Computed properties of Cs2Li2PtO4 (C2/m)

This crystal was built from K2Li2PtO4 (C2/m) by replacing K by Cs.

We optimised the atoms and lattice with plane-wave r2SCAN in our DFT code, keeping the symmetry. We then ran the hybrid HSE06 (our DFT code) on the result. For comparison we relaxed it with PBEsol (our DFT code).

Computing times, on virtual CPUs of a shared AMD EPYC server
Method | k-points | One run
r2SCAN (our DFT code) | 8×5×8 | 82 s on 1 CPU
PBEsol (our DFT code) | 8×5×8 | 54 s on 1 CPU
r2SCAN+D3(BJ)-ATM (our DFT code) | 8×5×8 | 44 s on 1 CPU
HSE06 (our DFT code) | 5×3×5 | 61 s on 1 CPU
HISS (our DFT code) | 5×3×5 | 66 s on 1 CPU
One run is the wall time to compute the 9-atom cell from scratch, at fixed geometry with those k-points, plus any analysis of its bands, orbitals and charges, which differs between methods.

Spin-orbit coupling is left out of the properties listed below, though the crystal holds Pt.

Property | Method and value
Band gap (eV) | r2SCAN gives 1.10, HSE06 gives 2.37, PBEsol gives 0.74
Formation energy (eV/atom) | r2SCAN gives −1.385, PBEsol gives −1.306
Volume per atom (Å³) | r2SCAN gives 14.60, PBEsol gives 14.13
Bulk modulus (GPa) | PBEsol gives 60
Harmonic-mean electron mass (m_e) | r2SCAN gives 1.833, PBEsol gives 1.688
Harmonic-mean hole mass (m_e) | r2SCAN gives 2.65

In r2SCAN the gap is indirect; the valence edge is mainly O p and Pt d; the conduction edge is mainly Pt d and O p. The hybrid HISS in our DFT code disagrees on the band gap, giving 3.24 eV. mBEEF in the program VASP has no result, as it relaxes the crystal to another structure.

At 0 K, r2SCAN finds no imaginary vibration at the zone centre.

data_Cs2Li2PtO4
_symmetry_space_group_name_H-M 'C2/m'
_symmetry_Int_Tables_number 12
_cell_length_a 12.74
_cell_length_b 3.383
_cell_length_c 6.396
_cell_angle_alpha 90
_cell_angle_beta 107.6
_cell_angle_gamma 90
loop_
_atom_site_label
_atom_site_fract_x
_atom_site_fract_y
_atom_site_fract_z
Li1 0.6689 0 0.0095
O1 0.1721 0 0.1214
O2 0.4836 0 0.1841
Cs1 0.1402 0 0.5672
Pt1 0 0 0